Relaxed structures: NdGa6

One point defect at a time was put into NdGa6: Ga vacancy (5-fold site); Nd interstitial. The perfect cell has 28 atoms. Its lattice was held, and the atoms relaxed.

NdGa6 (P4/nbm), spin-polarized, relaxed in PBEsol (VASP):
{"group": "P4/nbm", "origin": 2, "cell": {"a": 5.897, "c": 7.645}, "sites": [["Ga", "4g", 0.25, 0.25, 0.1613], ["Ga", "8m", 0.063, 0.563, 0.3516], ["Nd", "2c", 0.25, 0.75, 0]]}

A neutral Ga vacancy (5-fold site) in NdGa6 (P4/nbm), 28-atom cell, spin-polarized, relaxed in PBEsol (VASP):
{"group": "I4", "cell": {"a": 8.339, "c": 15.29}, "sites": [["Ga", "2a", 0, 0, 0.4174], ["Ga", "2a", 0, 0, 0.5781], ["Ga", "2a", 0, 0, 0.9616], ["Ga", "4b", 0, 0.5, 0.0804], ["Ga", "4b", 0, 0.5, 0.4209], ["Ga", "8c", 0.0002, 0.2345, 0.8359], ["Ga", "8c", 0.0004, 0.7762, 0.1581], ["Ga", "8c", 0.0013, 0.7489, 0.6746], ["Ga", "8c", 0.0018, 0.7461, 0.3216], ["Nd", "8c", 0.2466, 0.2467, 0.4998]]}
